Relaxed structures: GaAlP2

Biaxial strain was applied to GaAlP2 in the (001) plane. Positive strain is tensile. The atoms and the rest of the lattice relaxed, so that the only stress is the imposed one.

GaAlP2 (P-4m2), relaxed in WC (SIESTA):
{"group": "P-4m2", "cell": {"a": 3.879, "c": 5.477}, "sites": [["Al", "1c", 0.5, 0.5, 0.5], ["Ga", "1a", 0, 0, 0], ["P", "2g", 0, 0.5, 0.7493]]}

GaAlP2 (P-4m2), -2% biaxial strain in the (001) plane, relaxed in PBEsol (Quantum ESPRESSO) (doubtful):
{"group": "P-4m2", "cell": {"a": 3.78, "c": 5.55}, "sites": [["Al", "1c", 0.5, 0.5, 0.5], ["Ga", "1a", 0, 0, 0], ["P", "2g", 0, 0.5, 0.7506]]}

GaAlP2 (P-4m2), -2% biaxial strain in the (001) plane, relaxed in r2SCAN (VASP):
{"group": "P-4m2", "cell": {"a": 3.788, "c": 5.552}, "sites": [["Al", "1c", 0.5, 0.5, 0.5], ["Ga", "1a", 0, 0, 0], ["P", "2g", 0, 0.5, 0.75]]}

GaAlP2 (P-4m2), -2% biaxial strain in the (001) plane, relaxed in WC (SIESTA):
{"group": "P-4m2", "cell": {"a": 3.802, "c": 5.58}, "sites": [["Al", "1c", 0.5, 0.5, 0.5], ["Ga", "1a", 0, 0, 0], ["P", "2g", 0, 0.5, 0.7498]]}

GaAlP2 (P-4m2), -1% biaxial strain in the (001) plane, relaxed in PBEsol (Quantum ESPRESSO) (doubtful):
{"group": "P-4m2", "cell": {"a": 3.818, "c": 5.499}, "sites": [["Al", "1c", 0.5, 0.5, 0.5], ["Ga", "1a", 0, 0, 0], ["P", "2g", 0, 0.5, 0.7504]]}

GaAlP2 (P-4m2), -1% biaxial strain in the (001) plane, relaxed in r2SCAN (VASP):
{"group": "P-4m2", "cell": {"a": 3.827, "c": 5.503}, "sites": [["Al", "1c", 0.5, 0.5, 0.5], ["Ga", "1a", 0, 0, 0], ["P", "2g", 0, 0.5, 0.7498]]}

GaAlP2 (P-4m2), -1% biaxial strain in the (001) plane, relaxed in WC (SIESTA):
{"group": "P-4m2", "cell": {"a": 3.84, "c": 5.529}, "sites": [["Al", "1c", 0.5, 0.5, 0.5], ["Ga", "1a", 0, 0, 0], ["P", "2g", 0, 0.5, 0.7496]]}

GaAlP2 (P-4m2), +1% biaxial strain in the (001) plane, relaxed in WC (SIESTA):
{"group": "P-4m2", "cell": {"a": 3.918, "c": 5.424}, "sites": [["Al", "1c", 0.5, 0.5, 0.5], ["Ga", "1a", 0, 0, 0], ["P", "2g", 0, 0.5, 0.7489]]}

GaAlP2 (P-4m2), +2% biaxial strain in the (001) plane, relaxed in PBEsol (Quantum ESPRESSO) (doubtful):
{"group": "P-4m2", "cell": {"a": 3.934, "c": 5.339}, "sites": [["Al", "1c", 0.5, 0.5, 0.5], ["Ga", "1a", 0, 0, 0], ["P", "2g", 0, 0.5, 0.7495]]}

GaAlP2 (P-4m2), +2% biaxial strain in the (001) plane, relaxed in r2SCAN (VASP):
{"group": "P-4m2", "cell": {"a": 3.943, "c": 5.353}, "sites": [["Al", "1c", 0.5, 0.5, 0.5], ["Ga", "1a", 0, 0, 0], ["P", "2g", 0, 0.5, 0.7489]]}

GaAlP2 (P-4m2), +2% biaxial strain in the (001) plane, relaxed in WC (SIESTA):
{"group": "P-4m2", "cell": {"a": 3.957, "c": 5.369}, "sites": [["Al", "1c", 0.5, 0.5, 0.5], ["Ga", "1a", 0, 0, 0], ["P", "2g", 0, 0.5, 0.7486]]}

GaAlP2 (P-4m2), +2% biaxial strain in the (001) plane, other dimensions held, relaxed in PBEsol (Quantum ESPRESSO) (doubtful):
{"group": "P-4m2", "cell": {"a": 3.934, "c": 5.447}, "sites": [["Al", "1c", 0.5, 0.5, 0.5], ["Ga", "1a", 0, 0, 0], ["P", "2g", 0, 0.5, 0.7497]]}

GaAlP2 (P-4m2), +2% biaxial strain in the (001) plane, other dimensions held, relaxed in r2SCAN (VASP):
{"group": "P-4m2", "cell": {"a": 3.943, "c": 5.457}, "sites": [["Al", "1c", 0.5, 0.5, 0.5], ["Ga", "1a", 0, 0, 0], ["P", "2g", 0, 0.5, 0.7491]]}

GaAlP2 (P-4m2), +2% biaxial strain in the (001) plane, other dimensions held, relaxed in WC (SIESTA):
{"group": "P-4m2", "cell": {"a": 3.957, "c": 5.477}, "sites": [["Al", "1c", 0.5, 0.5, 0.5], ["Ga", "1a", 0, 0, 0], ["P", "2g", 0, 0.5, 0.7488]]}
